Relaxed structures: Ti2CN

One point defect at a time was put into Ti2CN: N vacancy; Ti vacancy (next to 2 C and 4 N); Ti vacancy (next to 4 C and 2 N). The perfect cell has 32 atoms. Its lattice was held, and the atoms relaxed.

A neutral N vacancy in Ti2CN (P4/mmm), 32-atom cell, relaxed in PBEsol (VASP):
{"group": "I4/mmm", "cell": {"a": 8.493, "c": 8.502}, "sites": [["C", "16n", 0, 0.2485, 0.2485], ["N", "2b", 0, 0, 0.5], ["N", "4c", 0, 0.5, 0], ["N", "8h", 0.2488, 0.2488, 0], ["Ti", "4d", 0, 0.5, 0.25], ["Ti", "4e", 0, 0, 0.2631], ["Ti", "8f", 0.25, 0.25, 0.25], ["Ti", "8i", 0, 0.2615, 0], ["Ti", "8j", 0, 0.2517, 0.5]]}

A neutral Ti vacancy (next to 2 C and 4 N) in Ti2CN (P4/mmm), 32-atom cell, relaxed in PBEsol (VASP):
{"group": "I4/mmm", "cell": {"a": 8.493, "c": 8.502}, "sites": [["C", "4d", 0, 0.5, 0.25], ["C", "4e", 0, 0, 0.2573], ["C", "8f", 0.25, 0.25, 0.25], ["N", "8i", 0, 0.2584, 0], ["N", "8j", 0, 0.2511, 0.5], ["Ti", "2b", 0, 0, 0.5], ["Ti", "4c", 0, 0.5, 0], ["Ti", "8h", 0.2438, 0.2438, 0], ["Ti", "16n", 0, 0.2475, 0.2488]]}

A neutral Ti vacancy (next to 4 C and 2 N) in Ti2CN (P4/mmm), 32-atom cell, relaxed in PBEsol (VASP):
{"group": "I4/mmm", "cell": {"a": 8.493, "c": 8.502}, "sites": [["C", "8i", 0, 0.2543, 0], ["C", "8j", 0, 0.2499, 0.5], ["N", "4d", 0, 0.5, 0.25], ["N", "4e", 0, 0, 0.2585], ["N", "8f", 0.25, 0.25, 0.25], ["Ti", "2b", 0, 0, 0.5], ["Ti", "4c", 0, 0.5, 0], ["Ti", "8h", 0.248, 0.248, 0], ["Ti", "16n", 0, 0.2463, 0.2465]]}
